Relaxed structures: TlGaSeTe

Sheets with different numbers of (0001) layers were taken from layered TlGaSeTe, stacked as in the bulk. Indices refer to the conventional cell of the ordered crystal (R3m). Each sheet stands free in vacuum, and its atoms and in-plane lattice relaxed.

TlGaSeTe (R3m), relaxed in PBE+D3(BJ) (GPAW):
{"group": "R3m", "cell": {"a": 4.11, "c": 24.487}, "sites": [["Ga", "3a", 0, 0, 0.9447], ["Se", "3a", 0, 0, 0.4417], ["Te", "3a", 0, 0, 0.2272], ["Tl", "3a", 0, 0, 0.0524]]}

A sheet of TlGaSeTe (R3m), 1 layer, relaxed in PBE+D3(BJ) (GPAW):
4
Lattice="4.0962 0 0 -2.0481 3.5474 0 0 0 18.2664" pbc="T T F"
Te 0 2.365 6.484
Ga 0 0 7.765
Tl 0 0 10.399
Se 0 2.365 11.748

A sheet of TlGaSeTe (R3m), 2 layers, relaxed in PBE+D3(BJ) (GPAW):
8
Lattice="4.1044 0 0 -2.0522 3.5546 0 0 0 26.4252" pbc="T T F"
Te 0 2.37 6.441
Ga 0 0 7.716
Tl 0 0 10.353
Se 0 2.37 11.7
Te 0 0 14.701
Ga 2.052 1.185 15.967
Tl 2.052 1.185 18.603
Se 0 0 19.946

A sheet of TlGaSeTe (R3m), 4 layers, relaxed in PBE+D3(BJ) (GPAW):
16
Lattice="4.1104 0 0 -2.0552 3.5597 0 0 0 42.7427" pbc="T T F"
Te 0 2.373 6.445
Ga 0 0 7.714
Tl 0 0 10.358
Se 0 2.373 11.714
Te 0 0 14.652
Ga 2.055 1.187 15.903
Tl 2.055 1.187 18.542
Se 0 0 19.9
Te 2.055 1.187 22.835
Ga 0 2.373 24.084
Tl 0 2.373 26.722
Se 2.055 1.187 28.077
Te 0 2.373 31.018
Ga 0 0 32.272
Tl 0 0 34.91
Se 0 2.373 36.249
